Crystal record: Dy3CrPt2Sb3 (I41md)

The starting structure is that of CaPtAs (I41md), with Ca replaced by Dy, the Pt on one of its sites replaced by Cr, and As replaced by Sb.

VASP relaxed the atoms and the lattice in PBE, with PBE PAW potentials (Cr_pv, Sb, Dy_3, Pt), a 520 eV cutoff, Gaussian smearing of 0.1 eV and 6×6×6 k-points along the computed cell's own vectors. The spins are collinear and spin–orbit coupling is left out, so no moment has an orbital part. An atom's moment is the part within a sphere round it, so the atoms' moments needn't add up to the cell's. In a test, such moments on V to Ni lay typically 0.2 to 0.4 μB from measured ordered moments. In a test, a search of spin orders like the one below ended with antiparallel spins for three in four known antiferromagnets, and with parallel ones for seven in eight ferromagnets.

Computing times, on virtual CPUs of a shared server
Method | k-points | Work | Runs | Total CPU time
PBE (VASP) | 6×6×6 | 1 cell of 18 atoms, relaxed | 4 | 6.1 h
A total includes any relaxation, mostly from another method's geometry, and further runs for band edges, spin states, other properties or references, whose cells and meshes can differ.

A machine-learned potential finds that the relaxed structure, once disturbed, distorts and gains about 25 meV per atom or more. The 4f electrons of Dy are frozen in the core, as in Dy³⁺, so no computed moment includes theirs. By Hund's rules the free ion has 10 μB, from spin and orbit together, and a crystal's field can lower that. The PBE formation energy is against the pure elements, each relaxed by the same method, and has no fitted corrections. In a test on known compounds, such values lay typically 0.05 eV per atom from measured enthalpies, and over 0.18 in one case of ten. It doesn't show whether the crystal is stable against other compounds.

The crystal is tetragonal (I41md). Its 18-atom cell in extended XYZ format, in Å:
18
Lattice="0 -4.1764 0 -4.1764 0 0 2.0882 -2.0882 -24.7899" pbc="T T T"
Cr 0 -4.176 -19.35
Cr 0 -2.088 -6.955
Sb 0 -2.088 -9.546
Sb 0 -4.176 -13.732
Sb 0 -2.088 -1.337
Sb 0 -4.176 -21.941
Sb 0 -4.176 -5.441
Sb -2.088 -4.176 -17.836
Dy 0 -2.088 -24.631
Dy -2.088 -2.088 -12.236
Dy -2.088 -4.176 -8.183
Dy -2.088 -2.088 -20.578
Dy 0 -2.088 -16.393
Dy -2.088 -2.088 -3.998
Pt -2.088 -4.176 -23.54
Pt 0 -4.176 -2.836
Pt -2.088 -4.176 -15.231
Pt 0 -4.176 -11.145

Spin moments in μB, without the 4f electrons of Dy, in the same order of atoms:
PBE: 3.20 3.20 −0.01 0.01 0.01 −0.01 −0.03 −0.03 −0.01 −0.01 −0.02 −0.02 0.01 0.01 −0.02 0.01 0.01 −0.02

Net spin moment of the 18-atom cell, without the 4f electrons of Dy: PBE gives 6.83 μB
Formation energy: PBE gives −0.719 eV/atom
Volume: PBE gives 24.02 Å³ per atom

In PBE the state given has parallel spins, and no gap or one of under 0.1 eV. Its spins started with sizes of 3 μB on Cr. The crystal was first relaxed from a start with parallel spins, and one other pattern of signs was then tried at that geometry. The first state is the one given. The other had antiparallel spins that cancel, and lay 1 meV per atom of Cr above it. So small a difference leaves the true order open. The relaxation kept the symmetry of the atoms and their starting spins. Any distortions of under 0.02 Å were then averaged out.